Relaxed structures: CrMn2Te3

In CrMn2Te3, one Cr atom in 4 was replaced by Li, In or Bi. All runs used one cell of 24 atoms, in which the atoms and the lattice relaxed.

CrMn2Te3 (P-1), spin-polarized, relaxed in PBEsol:
{"group": "P-1", "cell": {"a": 3.981, "b": 6.109, "c": 10.526, "alpha": 90.0, "beta": 79.16, "gamma": 89.96}, "sites": [["Cr", "2i", 0.3339, 0.4986, 0.3321], ["Mn", "1a", 0, 0, 0], ["Mn", "1c", 0, 0.5, 0], ["Mn", "2i", 0.332, 0.0004, 0.3358], ["Te", "2i", 0.1117, 0.7484, 0.7766], ["Te", "2i", 0.2222, 0.258, 0.5555], ["Te", "2i", 0.4439, 0.75, 0.1125]]}

Li substituting for Cr in CrMn2Te3 (P-1), 1 in 4, spin-polarized, relaxed in PBEsol:
24
Lattice="0.0064 -3.9939 6.1112 -0.005 -3.9951 -6.112 10.3855 1.9954 0.01" pbc="T T T"
Te 2.288 -4.027 -4.586
Te 5.812 -2.003 -4.52
Mn 0.008 -3.99 -3.051
Li 3.445 -1.998 -3.051
Cr 6.902 -3.983 -3.031
Te 1.117 -1.996 -1.55
Te 1.162 -5.996 -1.505
Te 4.637 -4.028 -1.533
Te 8.054 -1.993 -1.524
Mn 3.503 -6.003 0.026
Mn 6.928 -4.035 -0.001
Mn 3.45 -1.986 -0.011
Mn 10.368 -1.956 0.012
Mn 6.94 0.042 0.003
Mn 10.348 1.947 0.007
Te 2.308 -3.962 1.516
Te 9.218 -4.005 1.526
Te 5.772 -1.992 1.565
Te 9.199 0.003 1.587
Mn 0.046 -4.002 3.038
Cr 6.933 -4.007 3.055
Cr 3.462 -1.995 3.059
Te 8.084 -2.002 4.515
Te 4.657 -3.962 4.567

In substituting for Cr in CrMn2Te3 (P-1), 1 in 4, spin-polarized, relaxed in PBEsol:
24
Lattice="0.0118 -4.0406 6.2005 -0.013 -4.0424 -6.2017 10.5384 2.0223 0.0223" pbc="T T T"
Te 2.262 -4.148 -4.723
Te 6.001 -2.022 -4.654
Cr 7.017 -4.048 -3.089
In 3.492 -2.022 -3.087
Mn 10.529 -2.043 -3.074
Te 8.167 -2.029 -1.589
Te 1.163 -6.061 -1.541
Te 4.779 -4.152 -1.479
Te 1.017 -2.021 -1.49
Mn 3.481 -6.061 0.046
Mn 10.413 -6.038 0.005
Mn 7.125 -4.026 0.022
Mn 3.584 -2.019 -0.036
Mn 10.418 -2.044 0.013
Mn 7.116 -0.014 0.014
Te 2.275 -3.935 1.479
Te 9.366 -4.037 1.614
Te 5.881 -2.019 1.595
Te 9.341 -0.002 1.604
Mn 0.01 -4.02 3.107
Cr 7.035 -4.032 3.113
Cr 3.526 -2.018 3.104
Te 8.197 -2.009 4.601
Te 4.788 -3.928 4.718

Bi substituting for Cr in CrMn2Te3 (P-1), 1 in 4, spin-polarized, relaxed in PBEsol:
24
Lattice="0.0656 -4.0354 6.2873 -0.0664 -4.0363 -6.2878 10.6831 2.0191 0.1183" pbc="T T T"
Te 2.207 -4.152 -4.845
Te 6.102 -2.018 -4.659
Bi 3.497 -2.019 -3.113
Cr 7.109 -4.032 -3.041
Mn 10.627 -2.02 -3.042
Te 1.114 -6.052 -1.623
Te 0.955 -2.019 -1.482
Te 8.27 -2.026 -1.525
Te 4.875 -4.144 -1.388
Mn 3.379 -6.055 -0.086
Mn 10.508 -6.006 0.083
Mn 7.267 -4.014 0.104
Mn 10.516 -2.064 0.096
Mn 3.788 -2.013 0.145
Mn 7.261 -0.023 0.099
Te 2.279 -3.918 1.441
Te 9.504 -4.033 1.721
Te 6.027 -2.018 1.741
Te 9.479 -0.002 1.719
Cr 7.181 -4.041 3.249
Cr 3.605 -2.014 3.181
Mn 10.705 -2.013 3.242
Te 8.359 -2.008 4.738
Te 4.939 -3.925 4.896
